Relaxed structures: Sr2Bi3

One point defect at a time was put into Sr2Bi3: Sr vacancy (site 2 of 2); Bi vacancy (10-fold site); O interstitial. The perfect cell has 40 atoms. Its lattice was held, and the atoms relaxed.

Sr2Bi3 (Pnna), relaxed in r2SCAN:
{"group": "Pnna", "cell": {"a": 15.669, "b": 6.856, "c": 6.654}, "sites": [["Bi", "4d", 0.0716, 0.75, 0.25], ["Bi", "8e", 0.155, 0.0605, 0.577], ["Sr", "4c", 0.25, 0, 0.0591], ["Sr", "4d", 0.0002, 0.25, 0.25]]}

Sr2Bi3 (Pnna), relaxed in PBEsol:
{"group": "Pnna", "cell": {"a": 15.369, "b": 6.776, "c": 6.573}, "sites": [["Bi", "4d", 0.0673, 0.75, 0.25], ["Bi", "8e", 0.1533, 0.0611, 0.5788], ["Sr", "4c", 0.25, 0, 0.0605], ["Sr", "4d", 0.0012, 0.25, 0.25]]}

A neutral Sr vacancy (site 2 of 2) in Sr2Bi3 (Pnna), 40-atom cell, relaxed in r2SCAN:
39
Lattice="0 6.856 6.6538 0 -6.856 6.6538 15.6691 0 0" pbc="T T T"
Sr 11.787 -0.009 0.384
Bi 14.553 -1.657 1.65
Bi 8.976 1.714 1.663
Sr 15.661 1.714 1.663
Bi 2.428 -0.425 2.823
Bi 5.389 0.408 2.826
Sr 3.88 -3.437 3.703
Sr 3.843 3.442 3.725
Bi 10.256 -0.421 3.839
Bi 13.221 0.386 3.821
Bi 1.116 -5.115 5.029
Bi 6.689 -1.714 4.99
Sr 15.664 -1.714 4.99
Bi 1.116 1.687 4.952
Sr 7.825 1.737 4.998
Bi 6.641 5.142 4.99
Bi 10.256 -3.007 6.142
Bi 13.337 3.136 6.105
Bi 13.221 -3.814 6.16
Bi 10.346 3.788 6.188
Sr 3.88 0.009 6.278
Sr 11.809 0.029 7.048
Bi 2.397 3.822 7.052
Bi 5.389 -3.836 7.154
Bi 2.428 -3.003 7.158
Bi 5.355 3.014 7.166
Bi 14.553 -1.771 8.331
Sr 7.839 -1.706 8.338
Bi 8.984 1.714 8.317
Sr 15.664 1.714 8.317
Sr 7.839 5.134 8.296
Bi 5.355 0.414 9.468
Sr 11.787 -3.419 9.597
Bi 2.397 -0.393 9.583
Sr 11.809 3.399 9.586
Bi 10.346 -0.36 10.447
Bi 13.337 0.292 10.53
Sr 7.825 1.691 11.636
Sr 3.843 -0.014 12.909

A neutral Sr vacancy (site 2 of 2) in Sr2Bi3 (Pnna), 40-atom cell, relaxed in PBEsol:
39
Lattice="0 6.7759 6.5731 0 -6.7759 6.5731 15.369 0 0" pbc="T T T"
Sr 11.554 -0.005 0.397
Bi 14.367 -1.643 1.597
Bi 8.731 1.694 1.643
Sr 15.346 1.694 1.643
Bi 2.352 -0.411 2.782
Bi 5.319 0.411 2.781
Sr 3.788 -3.402 3.663
Sr 3.777 3.396 3.686
Bi 10.034 -0.424 3.805
Bi 12.999 0.383 3.779
Sr 0.01 -1.694 4.93
Bi 6.618 -1.694 4.93
Bi 1.001 1.703 4.896
Sr 7.663 1.716 4.946
Bi 6.586 5.082 4.93
Bi 1.001 -5.091 4.964
Bi 13.142 3.105 5.983
Bi 12.999 -3.771 6.081
Bi 10.034 -2.964 6.054
Bi 10.131 3.751 6.094
Sr 3.788 0.014 6.196
Sr 11.599 0.029 6.974
Bi 2.294 3.816 6.976
Bi 5.319 -3.799 7.079
Bi 2.352 -2.977 7.078
Bi 5.259 2.984 7.086
Sr 7.702 -1.678 8.237
Bi 8.762 1.694 8.216
Sr 15.355 1.694 8.216
Sr 7.702 5.066 8.196
Bi 14.367 -1.745 8.263
Bi 5.259 0.404 9.347
Sr 11.554 -3.383 9.463
Bi 2.294 -0.428 9.457
Sr 11.599 3.359 9.459
Bi 10.131 -0.363 10.339
Bi 13.142 0.283 10.449
Sr 7.663 1.672 11.487
Sr 3.777 -0.008 12.747

A neutral Bi vacancy (10-fold site) in Sr2Bi3 (Pnna), 40-atom cell, relaxed in r2SCAN:
39
Lattice="0 6.856 6.6538 0 -6.856 6.6538 15.6691 0 0" pbc="T T T"
Sr 11.726 0.01 0.401
Sr 0.041 1.714 1.663
Bi 8.866 1.714 1.663
Bi 2.464 -0.448 2.829
Bi 5.423 0.422 2.801
Sr 3.981 -3.558 3.578
Sr 3.896 3.434 3.694
Bi 10.273 -0.42 3.845
Bi 13.251 0.402 3.821
Sr 7.834 -5.065 4.925
Sr 0.034 -1.714 4.99
Bi 6.674 -1.714 4.99
Bi 1.086 1.727 5
Sr 15.66 5.142 4.99
Sr 7.834 1.637 5.056
Bi 10.273 -3.008 6.136
Bi 13.241 2.999 6.094
Bi 10.237 3.865 6.139
Bi 13.251 -3.83 6.16
Sr 3.981 0.13 6.403
Bi 5.41 3.326 6.847
Sr 11.759 0 7.049
Bi 5.423 -3.85 7.18
Bi 2.464 -2.98 7.151
Bi 2.408 3.872 7.161
Bi 14.527 -1.693 8.333
Sr 7.845 -1.649 8.261
Bi 8.972 1.714 8.317
Sr 15.649 1.714 8.317
Bi 14.527 5.121 8.301
Sr 7.845 5.077 8.373
Bi 2.408 -0.444 9.474
Sr 11.726 -3.438 9.579
Sr 11.759 3.428 9.585
Bi 5.41 0.102 9.787
Bi 10.237 -0.437 10.495
Bi 13.241 0.429 10.54
Bi 1.086 1.701 11.635
Sr 3.896 -0.006 12.941

A neutral Bi vacancy (10-fold site) in Sr2Bi3 (Pnna), 40-atom cell, relaxed in PBEsol:
39
Lattice="0 6.7759 6.5731 0 -6.7759 6.5731 15.369 0 0" pbc="T T T"
Sr 11.516 0.01 0.404
Sr 0.015 1.694 1.643
Bi 8.645 1.694 1.643
Bi 2.377 -0.45 2.768
Bi 5.341 0.413 2.757
Sr 3.891 -3.476 3.583
Sr 3.815 3.381 3.671
Bi 10.04 -0.422 3.805
Bi 13.019 0.394 3.786
Sr 7.681 -5.032 4.88
Sr 0.038 -1.694 4.93
Bi 6.634 -1.694 4.93
Bi 0.997 1.706 4.933
Sr 0.006 5.082 4.93
Sr 7.681 1.644 4.979
Bi 13.027 2.952 6.012
Bi 13.019 -3.782 6.074
Bi 10.04 -2.966 6.055
Bi 10.048 3.819 6.057
Sr 3.891 0.088 6.277
Bi 5.335 3.187 6.86
Sr 11.528 0.001 6.974
Bi 5.341 -3.801 7.103
Bi 2.377 -2.938 7.092
Bi 2.348 3.815 7.085
Bi 14.321 -1.679 8.227
Sr 7.711 -1.641 8.194
Bi 8.709 1.694 8.216
Sr 15.341 1.694 8.216
Sr 7.711 5.029 8.239
Bi 14.321 5.067 8.206
Bi 2.348 -0.427 9.348
Sr 11.516 -3.398 9.456
Sr 11.528 3.387 9.458
Bi 5.335 0.201 9.573
Bi 10.048 -0.431 10.375
Bi 13.027 0.436 10.421
Bi 0.997 1.682 11.5
Sr 3.815 0.006 12.762

A neutral O interstitial in Sr2Bi3 (Pnna), 40-atom cell, relaxed in r2SCAN:
41
Lattice="0 6.856 6.6538 0 -6.856 6.6538 15.6691 0 0" pbc="T T T"
Sr 12.019 -0.03 0.452
Sr 7.779 -1.769 1.821
Bi 14.722 -1.672 1.771
Bi 2.313 -0.471 2.797
Bi 5.339 0.333 2.934
Sr 3.904 -3.424 3.734
Bi 10.364 -0.345 3.745
Sr 3.928 3.422 3.747
Bi 13.307 0.535 3.929
Sr 7.966 1.941 4.695
Bi 1.137 -5.148 5.009
Bi 1.118 1.699 5
Sr -0.002 5.131 5.048
Bi 6.685 -1.701 5.101
Sr 15.662 -1.712 5.11
Bi 6.668 5.228 5.11
Bi 10.166 -2.872 5.975
Bi 13.154 -3.73 6.244
Bi 13.182 3.096 6.2
Sr 3.916 0.009 6.283
Bi 10.259 3.982 6.272
Sr 11.755 0.023 7.062
Bi 5.49 -3.949 7.239
Bi 2.514 -3.063 7.159
Bi 5.47 2.958 7.183
Bi 2.483 3.775 7.151
Bi 9.037 -5.345 7.91
Sr 15.655 -5.042 8.346
Bi 8.999 1.716 8.257
Sr 15.656 1.741 8.326
Bi 14.448 -1.669 8.414
Sr 7.932 -1.875 8.507
O 8.997 -3.82 9.465
Bi 2.369 -0.458 9.465
Bi 5.336 0.331 9.496
Sr 11.412 -3.475 9.625
Sr 11.794 3.481 9.611
Bi 10.319 -0.236 10.569
Bi 13.307 0.528 10.583
Sr 7.713 1.85 11.434
Sr 3.881 0.001 12.973

A neutral O interstitial in Sr2Bi3 (Pnna), 40-atom cell, relaxed in PBEsol:
41
Lattice="0 6.7759 6.5731 0 -6.7759 6.5731 15.369 0 0" pbc="T T T"
Sr 11.777 -0.023 0.446
Sr 7.649 -1.751 1.842
Bi 14.468 -1.648 1.757
Bi 2.24 -0.478 2.746
Bi 5.244 0.328 2.892
Sr 3.836 -3.388 3.692
Bi 10.163 -0.328 3.695
Sr 3.863 3.39 3.706
Bi 13.108 0.537 3.897
Sr 7.799 1.901 4.632
Bi 1.036 1.674 4.924
Sr 0.013 5.059 5.005
Sr 0.013 -1.706 5.058
Bi 6.608 -1.667 5.071
Bi 6.62 5.173 5.09
Bi 9.909 -2.815 5.877
Bi 12.924 3.085 6.143
Bi 12.895 -3.668 6.179
Sr 3.825 0.01 6.204
Bi 9.994 3.985 6.163
Sr 11.54 0.017 6.982
Bi 2.467 -3.047 7.059
Bi 5.439 2.875 7.135
Bi 2.448 3.716 7.055
Bi 5.439 -3.932 7.17
Bi 8.79 -5.293 7.804
Bi 8.762 1.696 8.115
Sr 15.347 -4.977 8.223
Sr 15.346 1.735 8.204
Bi 14.245 -1.635 8.323
Sr 7.787 -1.833 8.419
Bi 2.252 -0.492 9.313
O 8.835 -3.761 9.363
Bi 5.224 0.29 9.396
Sr 11.213 -3.433 9.507
Sr 11.554 3.431 9.489
Bi 10.121 -0.213 10.428
Bi 13.113 0.549 10.479
Sr 7.554 1.827 11.266
Bi 1.05 1.676 11.502
Sr 3.801 0.001 12.802
